Relaxed structures: InGa3AlAs5

Films of InGa3AlAs5 with (010) faces were cut to different thicknesses. Each has the bulk's composition, and bare surfaces. Indices refer to the conventional cell of the ordered crystal (Imm2). On the tetragonal axes of the simpler crystal in which Al and Ga aren't told apart, (010) is of the type {100}. The in-plane lattice was held at the bulk's, and all atoms relaxed.

The (010) surface of InGa3AlAs5 (Imm2), 4.1 Å film, relaxed in PBEsol (VASP):
20
Lattice="28.7634 0 0 0 4.0666 0 0 0 15.0335" pbc="T T F"
As 13.05 0 5.855
As 19.072 0 5.944
As 7.17 0 6.254
As 1.9 0 6.559
As 24.644 0 6.658
In 14.209 2.033 6.934
Al 19.912 2.033 7.024
Ga 8.24 2.033 7.095
Ga 11.207 0 7.392
Ga 17.224 0 7.466
Ga 2.842 2.033 7.568
Ga 25.589 2.033 7.642
Ga 22.621 0 7.938
Al 5.53 0 8.009
In 28.591 0 8.1
As 10.262 2.033 8.375
As 16.281 2.033 8.475
As 21.552 2.033 8.779
As 4.69 2.033 9.09
As 27.431 2.033 9.179

The (010) surface of InGa3AlAs5 (Imm2), 6.1 Å film, relaxed in PBEsol (VASP):
30
Lattice="28.7634 0 0 0 4.0666 0 0 0 17.067" pbc="T T F"
As 1.587 0 6.174
As 12.71 0 6.246
As 7.161 0 6.303
As 18.75 0 6.282
As 24.349 0 6.292
In 14.183 2.033 6.823
Ga 2.759 2.033 6.875
Ga 8.363 2.033 6.934
Al 19.952 2.033 6.902
Ga 25.567 2.033 6.903
In 0.314 0 8.534
Al 6.026 0 8.534
Ga 11.694 0 8.534
Ga 17.649 0 8.534
Ga 23.248 0 8.534
As 4.574 2.033 8.534
As 10.231 2.033 8.534
As 16.194 2.033 8.534
As 21.791 2.033 8.534
As 27.397 2.033 8.534
Ga 8.363 2.033 10.133
Ga 2.759 2.033 10.192
In 14.183 2.033 10.244
Al 19.952 2.033 10.166
Ga 25.567 2.033 10.164
As 7.161 0 10.764
As 12.71 0 10.821
As 18.75 0 10.785
As 24.349 0 10.775
As 1.587 0 10.893

The (010) surface of InGa3AlAs5 (Imm2), 8.1 Å film, relaxed in PBEsol (VASP):
40
Lattice="28.7634 0 0 0 4.0666 0 0 0 19.1006" pbc="T T F"
As 1.622 0 6.152
As 12.685 0 6.178
As 18.779 0 6.244
As 7.142 0 6.291
As 24.361 0 6.322
In 14.082 2.033 6.927
Ga 2.72 2.033 6.977
Ga 8.285 2.033 7.029
Al 19.901 2.033 7.008
Ga 25.511 2.033 7.057
In 0.199 0 8.384
Al 5.917 0 8.431
Ga 11.558 0 8.362
Ga 17.525 0 8.366
Ga 23.133 0 8.461
As 16.122 2.033 8.524
As 4.506 2.033 8.628
As 10.15 2.033 8.576
As 21.721 2.033 8.615
As 27.333 2.033 8.653
As 12.952 0 10.448
As 7.339 0 10.486
As 18.888 0 10.472
As 24.532 0 10.524
As 1.74 0 10.577
Ga 8.752 2.033 10.64
Ga 3.143 2.033 10.734
In 14.581 2.033 10.716
Al 20.299 2.033 10.67
Ga 25.94 2.033 10.738
Ga 11.129 0 12.044
Al 5.519 0 12.092
Ga 17.102 0 12.124
Ga 22.667 0 12.072
In 28.464 0 12.174
As 9.979 2.033 12.778
As 21.524 2.033 12.81
As 4.397 2.033 12.857
As 16.004 2.033 12.949
As 27.066 2.033 12.923
